Relaxed structures: CdZn3Se3Te

In CdZn3Se3Te, every Cd atom was replaced by Sn, Hg or Pb. Each began in the structure of CdZn3Se3Te, and the atoms and the lattice relaxed within its symmetry.

CdZn3Se3Te (P3m1), relaxed in BEEF-vdW (VASP):
{"group": "P3m1", "cell": {"a": 4.217, "c": 14.096}, "sites": [["Cd", "1a", 0, 0, 0.5172], ["Se", "1a", 0, 0, 0.1748], ["Se", "1a", 0, 0, 0.7073], ["Se", "1b", "1/3", "2/3", 0.9409], ["Te", "1b", "1/3", "2/3", 0.4205], ["Zn", "1a", 0, 0, 0.9967], ["Zn", "1b", "1/3", "2/3", 0.2296], ["Zn", "1b", "1/3", "2/3", 0.763]]}

CdZn3Se3Te (P3m1), relaxed in LDA (GPAW):
{"group": "P3m1", "cell": {"a": 4.048, "c": 13.541}, "sites": [["Cd", "1a", 0, 0, 0.5179], ["Se", "1a", 0, 0, 0.175], ["Se", "1a", 0, 0, 0.7074], ["Se", "1b", "1/3", "2/3", 0.941], ["Te", "1b", "1/3", "2/3", 0.4202], ["Zn", "1a", 0, 0, 0.9964], ["Zn", "1b", "1/3", "2/3", 0.2297], ["Zn", "1b", "1/3", "2/3", 0.7624]]}

CdZn3Se3Te (P3m1), relaxed in r2SCAN+rVV10 (our DFT code):
{"group": "P3m1", "cell": {"a": 4.113, "c": 13.757}, "sites": [["Cd", "1a", 0, 0, 0.518], ["Se", "1a", 0, 0, 0.1745], ["Se", "1a", 0, 0, 0.7079], ["Se", "1b", "1/3", "2/3", 0.9411], ["Te", "1b", "1/3", "2/3", 0.4197], ["Zn", "1a", 0, 0, 0.9965], ["Zn", "1b", "1/3", "2/3", 0.2293], ["Zn", "1b", "1/3", "2/3", 0.763]]}

CdZn3Se3Te (P3m1), relaxed in HISS (our DFT code):
{"group": "P3m1", "cell": {"a": 4.134, "c": 13.771}, "sites": [["Cd", "1a", 0, 0, 0.5169], ["Se", "1a", 0, 0, 0.175], ["Se", "1a", 0, 0, 0.707], ["Se", "1b", "1/3", "2/3", 0.941], ["Te", "1b", "1/3", "2/3", 0.4212], ["Zn", "1a", 0, 0, 0.9965], ["Zn", "1b", "1/3", "2/3", 0.2299], ["Zn", "1b", "1/3", "2/3", 0.7625]]}

SnZn3Se3Te (P3m1), unstable to distortion according to a learned potential, relaxed in PBEsol (our DFT code):
{"group": "P3m1", "cell": {"a": 4.027, "c": 14.921}, "sites": [["Se", "1a", 0, 0, 0.1669], ["Se", "1a", 0, 0, 0.7299], ["Se", "1b", "1/3", "2/3", 0.9496], ["Sn", "1a", 0, 0, 0.5157], ["Te", "1b", "1/3", "2/3", 0.3954], ["Zn", "1a", 0, 0, 0.9975], ["Zn", "1b", "1/3", "2/3", 0.2141], ["Zn", "1b", "1/3", "2/3", 0.7808]]}

SnZn3Se3Te (P3m1), unstable to distortion according to a learned potential, relaxed in LDA (GPAW):
{"group": "P3m1", "cell": {"a": 3.971, "c": 14.721}, "sites": [["Se", "1a", 0, 0, 0.1666], ["Se", "1a", 0, 0, 0.7297], ["Se", "1b", "1/3", "2/3", 0.9493], ["Sn", "1a", 0, 0, 0.5162], ["Te", "1b", "1/3", "2/3", 0.3948], ["Zn", "1a", 0, 0, 0.9978], ["Zn", "1b", "1/3", "2/3", 0.2146], ["Zn", "1b", "1/3", "2/3", 0.781]]}

SnZn3Se3Te (P3m1), unstable to distortion according to a learned potential, relaxed in r2SCAN+rVV10 (our DFT code):
{"group": "P3m1", "cell": {"a": 4.036, "c": 14.989}, "sites": [["Se", "1a", 0, 0, 0.1669], ["Se", "1a", 0, 0, 0.7315], ["Se", "1b", "1/3", "2/3", 0.9505], ["Sn", "1a", 0, 0, 0.5145], ["Te", "1b", "1/3", "2/3", 0.3949], ["Zn", "1a", 0, 0, 0.9972], ["Zn", "1b", "1/3", "2/3", 0.2131], ["Zn", "1b", "1/3", "2/3", 0.7814]]}

SnZn3Se3Te (P3m1), unstable to distortion according to a learned potential, relaxed in HISS (our DFT code):
{"group": "P3m1", "cell": {"a": 4.055, "c": 15.102}, "sites": [["Se", "1a", 0, 0, 0.1677], ["Se", "1a", 0, 0, 0.7335], ["Se", "1b", "1/3", "2/3", 0.9518], ["Sn", "1a", 0, 0, 0.5117], ["Te", "1b", "1/3", "2/3", 0.3957], ["Zn", "1a", 0, 0, 0.9965], ["Zn", "1b", "1/3", "2/3", 0.2114], ["Zn", "1b", "1/3", "2/3", 0.7816]]}

HgZn3Se3Te (P3m1), relaxed in LDA (GPAW):
{"group": "P3m1", "cell": {"a": 4.055, "c": 13.589}, "sites": [["Hg", "1a", 0, 0, 0.5196], ["Se", "1a", 0, 0, 0.1742], ["Se", "1a", 0, 0, 0.7089], ["Se", "1b", "1/3", "2/3", 0.941], ["Te", "1b", "1/3", "2/3", 0.4185], ["Zn", "1a", 0, 0, 0.9962], ["Zn", "1b", "1/3", "2/3", 0.2284], ["Zn", "1b", "1/3", "2/3", 0.7631]]}

PbZn3Se3Te (P3m1), unstable to distortion according to a learned potential, relaxed in PBEsol (our DFT code):
{"group": "P3m1", "cell": {"a": 4.053, "c": 14.927}, "sites": [["Pb", "1a", 0, 0, 0.5168], ["Se", "1a", 0, 0, 0.1663], ["Se", "1a", 0, 0, 0.7315], ["Se", "1b", "1/3", "2/3", 0.9501], ["Te", "1b", "1/3", "2/3", 0.393], ["Zn", "1a", 0, 0, 0.9975], ["Zn", "1b", "1/3", "2/3", 0.2129], ["Zn", "1b", "1/3", "2/3", 0.782]]}

PbZn3Se3Te (P3m1), unstable to distortion according to a learned potential, relaxed in BEEF-vdW (VASP):
{"group": "P3m1", "cell": {"a": 4.164, "c": 15.351}, "sites": [["Pb", "1a", 0, 0, 0.5155], ["Se", "1a", 0, 0, 0.1668], ["Se", "1a", 0, 0, 0.7314], ["Se", "1b", "1/3", "2/3", 0.9504], ["Te", "1b", "1/3", "2/3", 0.3944], ["Zn", "1a", 0, 0, 0.9971], ["Zn", "1b", "1/3", "2/3", 0.213], ["Zn", "1b", "1/3", "2/3", 0.7815]]}

PbZn3Se3Te (P3m1), unstable to distortion according to a learned potential, relaxed in LDA (GPAW):
{"group": "P3m1", "cell": {"a": 3.995, "c": 14.738}, "sites": [["Pb", "1a", 0, 0, 0.5172], ["Se", "1a", 0, 0, 0.166], ["Se", "1a", 0, 0, 0.7315], ["Se", "1b", "1/3", "2/3", 0.9498], ["Te", "1b", "1/3", "2/3", 0.3925], ["Zn", "1a", 0, 0, 0.9977], ["Zn", "1b", "1/3", "2/3", 0.2133], ["Zn", "1b", "1/3", "2/3", 0.782]]}

PbZn3Se3Te (P3m1), unstable to distortion according to a learned potential, relaxed in r2SCAN+rVV10 (our DFT code):
{"group": "P3m1", "cell": {"a": 4.06, "c": 14.977}, "sites": [["Pb", "1a", 0, 0, 0.5164], ["Se", "1a", 0, 0, 0.1661], ["Se", "1a", 0, 0, 0.7324], ["Se", "1b", "1/3", "2/3", 0.9505], ["Te", "1b", "1/3", "2/3", 0.3927], ["Zn", "1a", 0, 0, 0.9973], ["Zn", "1b", "1/3", "2/3", 0.2123], ["Zn", "1b", "1/3", "2/3", 0.7823]]}

PbZn3Se3Te (P3m1), unstable to distortion according to a learned potential, relaxed in HISS (our DFT code):
{"group": "P3m1", "cell": {"a": 4.081, "c": 15.052}, "sites": [["Pb", "1a", 0, 0, 0.5142], ["Se", "1a", 0, 0, 0.1668], ["Se", "1a", 0, 0, 0.7335], ["Se", "1b", "1/3", "2/3", 0.9514], ["Te", "1b", "1/3", "2/3", 0.3939], ["Zn", "1a", 0, 0, 0.9968], ["Zn", "1b", "1/3", "2/3", 0.2112], ["Zn", "1b", "1/3", "2/3", 0.7823]]}

PbZn3Se3Te (P3m1), held on the lattice of CdZn3Se3Te, relaxed in r2SCAN (our DFT code):
{"group": "P3m1", "cell": {"a": 4.137, "c": 13.811}, "sites": [["Pb", "1a", 0, 0, 0.5193], ["Se", "1a", 0, 0, 0.169], ["Se", "1a", 0, 0, 0.738], ["Se", "1b", "1/3", "2/3", 0.9542], ["Te", "1b", "1/3", "2/3", 0.3937], ["Zn", "1a", 0, 0, 0.9921], ["Zn", "1b", "1/3", "2/3", 0.2051], ["Zn", "1b", "1/3", "2/3", 0.7786]]}

PbZn3Se3Te (P3m1), held on the lattice of CdZn3Se3Te, relaxed in PBEsol (our DFT code):
{"group": "P3m1", "cell": {"a": 4.106, "c": 13.724}, "sites": [["Pb", "1a", 0, 0, 0.5202], ["Se", "1a", 0, 0, 0.1692], ["Se", "1a", 0, 0, 0.7377], ["Se", "1b", "1/3", "2/3", 0.9541], ["Te", "1b", "1/3", "2/3", 0.3936], ["Zn", "1a", 0, 0, 0.992], ["Zn", "1b", "1/3", "2/3", 0.2051], ["Zn", "1b", "1/3", "2/3", 0.7781]]}

PbZn3Se3Te (P3m1), held on the lattice of CdZn3Se3Te, relaxed in LDA (GPAW):
{"group": "P3m1", "cell": {"a": 4.048, "c": 13.541}, "sites": [["Pb", "1a", 0, 0, 0.5207], ["Se", "1a", 0, 0, 0.1691], ["Se", "1a", 0, 0, 0.738], ["Se", "1b", "1/3", "2/3", 0.9538], ["Te", "1b", "1/3", "2/3", 0.3933], ["Zn", "1a", 0, 0, 0.9919], ["Zn", "1b", "1/3", "2/3", 0.2054], ["Zn", "1b", "1/3", "2/3", 0.7777]]}

PbZn3Se3Te (P3m1), held on the lattice of CdZn3Se3Te, relaxed in r2SCAN+rVV10 (our DFT code):
{"group": "P3m1", "cell": {"a": 4.113, "c": 13.755}, "sites": [["Pb", "1a", 0, 0, 0.5199], ["Se", "1a", 0, 0, 0.169], ["Se", "1a", 0, 0, 0.7381], ["Se", "1b", "1/3", "2/3", 0.9542], ["Te", "1b", "1/3", "2/3", 0.3935], ["Zn", "1a", 0, 0, 0.992], ["Zn", "1b", "1/3", "2/3", 0.2049], ["Zn", "1b", "1/3", "2/3", 0.7784]]}

PbZn3Se3Te (P3m1), held on the lattice of CdZn3Se3Te, relaxed in HISS (our DFT code):
{"group": "P3m1", "cell": {"a": 4.134, "c": 13.771}, "sites": [["Pb", "1a", 0, 0, 0.5181], ["Se", "1a", 0, 0, 0.1695], ["Se", "1a", 0, 0, 0.738], ["Se", "1b", "1/3", "2/3", 0.9546], ["Te", "1b", "1/3", "2/3", 0.3945], ["Zn", "1a", 0, 0, 0.992], ["Zn", "1b", "1/3", "2/3", 0.2048], ["Zn", "1b", "1/3", "2/3", 0.7785]]}
